Crystal record: Mg6ZrS8 (Fm-3m)

The starting structure is a calculated one, made by putting other elements into a structure from the Materials Project or the Crystallography Open Database and relaxing it with the learned potential PET-OMat.

The geometry is from r2SCAN (VASP, 520 eV cutoff) under symmetry constraints. Single-point runs followed with G0W0@HSE06 (VASP).

Computing times, on virtual CPUs of a shared AMD EPYC server
Method | k-points | One run
r2SCAN (VASP) | 5×5×5 | not given
TASK (GPAW) | 5×5×5 | 13 min on 2 CPUs
PBE0 (VASP) | 3×3×3 | not given
HSE06 (VASP) | 3×3×3 | not given
G0W0@HSE06 (VASP) | 2×2×2 | not given
evGW@r2SCAN (VASP) | 2×2×2 | not given
G0W0+BSE (VASP) | 4×4×4 | not given
One run is the wall time to compute the 15-atom cell from scratch, at fixed geometry with those k-points, plus any analysis of its bands, orbitals and charges, which differs between methods. Semilocal runs correct the energies, forces and stresses of HSE06 (VASP) for a coarse k-mesh, and a single run's time leaves them out. The time of a method with +BSE in its name includes its semilocal bands and screening, but not the run whose gap it borrows.

The G0W0@HSE06 gap is rough, as its basis and k-mesh aren't fully converged. The formation energy's elemental references include the S8 molecule. For the thermal conductivity, force constants were fitted to randomly displaced supercells, with k-meshes of their own, for the phonons' Boltzmann equation with three-phonon, four-phonon and isotope scattering. The crystal is perfect, ordered and at its 0 K volume, and conduction and scattering by electrons are left out. With r2SCAN or PBEsol, half of about 90 measured crystals came within a fifth and nine in ten within a factor of 2, not counting the softest and most anharmonic, for which no value is given. Heat that tunnels between modes is added, by Wigner's formula. Where no program gave Born charges under r2SCAN, PBEsol's were used, which in eleven tests changed a value by up to 4%. A learned potential lacks long-range dipole forces, and is typically 10 to 25% from DFT.

Property | Method and value
Band gap (eV) | r2SCAN gives 2.39, G0W0@HSE06 gives 3.72
Formation energy (eV/atom) | r2SCAN gives −1.691
Volume per atom (Å³) | r2SCAN gives 18.86
Mean lattice thermal conductivity at 300 K (W/(m K)) | r2SCAN gives 3.66

In r2SCAN the gap is indirect; the valence edge is mainly S p; the conduction edge is mainly Zr d. evGW@r2SCAN tends to overestimate gaps. The self-consistent evGW@r2SCAN in the program VASP gives a band gap of 4.06 eV. The machine-learned potential PET-OMAD-S+D3(BJ) disagrees on the mean lattice thermal conductivity at 300 K, giving 5.58 W/(m K). Excitons were added by the Bethe-Salpeter equation (G0W0+BSE, in VASP), on r2SCAN bands moved rigidly to the gap of G0W0@HSE06. In tests, such excitons' binding energies lay 10 to 90% above those of published calculations. The ions are held still. In a polar crystal their screening weakens the real binding, at times severalfold if it is well under 1 eV. The equation's k-mesh and limited bands can put its refractive index 5% off, or 10% near the absorption edge. Too narrow a borrowed gap puts the excitons too low by as much, and an index too high. In G0W0+BSE, the lowest direct exciton's binding energy is 0.51 eV, the lowest bright exciton's energy is 3.31 eV and the mean refractive index at 589 nm is 2.45. The binding energy counts from the smallest direct gap, and that exciton is dark or weak.

At 0 K, r2SCAN finds no imaginary vibration at the zone centre.

The crystal is cubic (Fm-3m). Its primitive cell in fractional coordinates:
a, b, c = 7.368, 7.368, 7.368 Å; α, β, γ = 60°, 60°, 60°
Mg 0.5 0 0
Mg 0.5 0 0.5
Mg 0 0.5 0.5
Mg 0 0.5 0
Mg 0.5 0.5 0
Mg 0 0 0.5
S 0.25 0.25 0.25
S 0.75 0.75 0.75
S 0.7538 0.2462 0.2462
S 0.2462 0.7538 0.7538
S 0.2462 0.7538 0.2462
S 0.7538 0.2462 0.7538
S 0.2462 0.2462 0.7538
S 0.7538 0.7538 0.2462
Zr 0 0 0